Relaxed structures: MgCo3C

The amount of In in MgCo3C was varied, by putting it in place of one Mg atom in cells of 40 and 20 atoms. In each cell the atoms and the lattice relaxed.

MgCo3C (Pm-3m), spin-polarized, relaxed in r2SCAN (our DFT code):
{"group": "Pm-3m", "cell": {"a": 3.759}, "sites": [["C", "1b", 0.5, 0.5, 0.5], ["Co", "3c", 0, 0.5, 0.5], ["Mg", "1a", 0, 0, 0]]}

MgCo3C (Pm-3m), spin-polarized, relaxed in LDA (our DFT code):
{"group": "Pm-3m", "cell": {"a": 3.69}, "sites": [["C", "1b", 0.5, 0.5, 0.5], ["Co", "3c", 0, 0.5, 0.5], ["Mg", "1a", 0, 0, 0]]}

MgCo3C (Pm-3m), spin-polarized, relaxed in r2SCAN+rVV10 (our DFT code):
{"group": "Pm-3m", "cell": {"a": 3.748}, "sites": [["C", "1b", 0.5, 0.5, 0.5], ["Co", "3c", 0, 0.5, 0.5], ["Mg", "1a", 0, 0, 0]]}

MgCo3C (Pm-3m), spin-polarized, relaxed in HISS (our DFT code) (doubtful):
{"group": "Pm-3m", "cell": {"a": 3.872}, "sites": [["C", "1b", 0.5, 0.5, 0.5], ["Co", "3c", 0, 0.5, 0.5], ["Mg", "1a", 0, 0, 0]]}

MgCo3C (Pm-3m), spin-polarized, relaxed in HSE06 (our DFT code) (doubtful):
{"group": "Pm-3m", "cell": {"a": 3.873}, "sites": [["C", "1b", 0.5, 0.5, 0.5], ["Co", "3c", 0, 0.5, 0.5], ["Mg", "1a", 0, 0, 0]]}

In substituting for Mg in MgCo3C (Pm-3m), 12.5% In, spin-polarized, relaxed in r2SCAN (our DFT code):
{"group": "Pm-3m", "cell": {"a": 7.558}, "sites": [["C", "8g", 0.2508, 0.2508, 0.2508], ["Co", "12i", 0, 0.2506, 0.2506], ["Co", "12j", 0.25, 0.25, 0.5], ["In", "1a", 0, 0, 0], ["Mg", "1b", 0.5, 0.5, 0.5], ["Mg", "3c", 0, 0.5, 0.5], ["Mg", "3d", 0, 0, 0.5]]}

In substituting for Mg in MgCo3C (Pm-3m), 12.5% In, spin-polarized, relaxed in PBEsol (VASP):
{"group": "Pm-3m", "cell": {"a": 7.471}, "sites": [["C", "8g", 0.2508, 0.2508, 0.2508], ["Co", "12i", 0, 0.2508, 0.2508], ["Co", "12j", 0.2499, 0.2499, 0.5], ["In", "1a", 0, 0, 0], ["Mg", "1b", 0.5, 0.5, 0.5], ["Mg", "3c", 0, 0.5, 0.5], ["Mg", "3d", 0, 0, 0.5]]}

In substituting for Mg in MgCo3C (Pm-3m), 12.5% In, spin-polarized, relaxed in LDA (our DFT code) (doubtful):
{"group": "Pm-3m", "cell": {"a": 7.393}, "sites": [["C", "8g", 0.2508, 0.2508, 0.2508], ["Co", "12i", 0, 0.251, 0.251], ["Co", "12j", 0.2499, 0.2499, 0.5], ["In", "1a", 0, 0, 0], ["Mg", "1b", 0.5, 0.5, 0.5], ["Mg", "3c", 0, 0.5, 0.5], ["Mg", "3d", 0, 0, 0.5]]}

In substituting for Mg in MgCo3C (Pm-3m), 12.5% In, spin-polarized, relaxed in r2SCAN+rVV10 (our DFT code):
{"group": "Pm-3m", "cell": {"a": 7.531}, "sites": [["C", "8g", 0.2508, 0.2508, 0.2508], ["Co", "12i", 0, 0.2509, 0.2509], ["Co", "12j", 0.2504, 0.2504, 0.5], ["In", "1a", 0, 0, 0], ["Mg", "1b", 0.5, 0.5, 0.5], ["Mg", "3c", 0, 0.5, 0.5], ["Mg", "3d", 0, 0, 0.5]]}

In substituting for Mg in MgCo3C (Pm-3m), 12.5% In, spin-polarized, relaxed in HSE06 (our DFT code) (doubtful):
{"group": "Pm-3m", "cell": {"a": 7.714}, "sites": [["C", "8g", 0.2494, 0.2494, 0.2494], ["Co", "12i", 0, 0.2501, 0.2501], ["Co", "12j", 0.2486, 0.2486, 0.5], ["In", "1a", 0, 0, 0], ["Mg", "1b", 0.5, 0.5, 0.5], ["Mg", "3c", 0, 0.5, 0.5], ["Mg", "3d", 0, 0, 0.5]]}

In substituting for Mg in MgCo3C (Pm-3m), 25% In, spin-polarized, relaxed in r2SCAN (our DFT code):
{"group": "Im-3m", "cell": {"a": 7.575}, "sites": [["C", "8c", 0.25, 0.25, 0.25], ["Co", "24h", 0, 0.2507, 0.2507], ["In", "2a", 0, 0, 0], ["Mg", "6b", 0, 0, 0.5]]}

In substituting for Mg in MgCo3C (Pm-3m), 25% In, spin-polarized, relaxed in PBEsol (VASP):
{"group": "Im-3m", "cell": {"a": 7.483}, "sites": [["C", "8c", 0.25, 0.25, 0.25], ["Co", "24h", 0, 0.2508, 0.2508], ["In", "2a", 0, 0, 0], ["Mg", "6b", 0, 0, 0.5]]}

In substituting for Mg in MgCo3C (Pm-3m), 25% In, spin-polarized, relaxed in LDA (our DFT code) (doubtful):
{"group": "Im-3m", "cell": {"a": 7.407}, "sites": [["C", "8c", 0.25, 0.25, 0.25], ["Co", "24h", 0, 0.251, 0.251], ["In", "2a", 0, 0, 0], ["Mg", "6b", 0, 0, 0.5]]}

In substituting for Mg in MgCo3C (Pm-3m), 25% In, spin-polarized, relaxed in r2SCAN+rVV10 (our DFT code):
{"group": "Im-3m", "cell": {"a": 7.554}, "sites": [["C", "8c", 0.25, 0.25, 0.25], ["Co", "24h", 0, 0.2507, 0.2507], ["In", "2a", 0, 0, 0], ["Mg", "6b", 0, 0, 0.5]]}

In substituting for Mg in MgCo3C (Pm-3m), 25% In, spin-polarized, relaxed in HISS (our DFT code) (doubtful):
{"group": "Im-3m", "cell": {"a": 7.86}, "sites": [["C", "8c", 0.25, 0.25, 0.25], ["Co", "24h", 0, 0.2512, 0.2512], ["In", "2a", 0, 0, 0], ["Mg", "6b", 0, 0, 0.5]]}

In substituting for Mg in MgCo3C (Pm-3m), 25% In, spin-polarized, relaxed in HSE06 (our DFT code) (doubtful):
{"group": "Im-3m", "cell": {"a": 7.72}, "sites": [["C", "8c", 0.25, 0.25, 0.25], ["Co", "24h", 0, 0.2512, 0.2512], ["In", "2a", 0, 0, 0], ["Mg", "6b", 0, 0, 0.5]]}
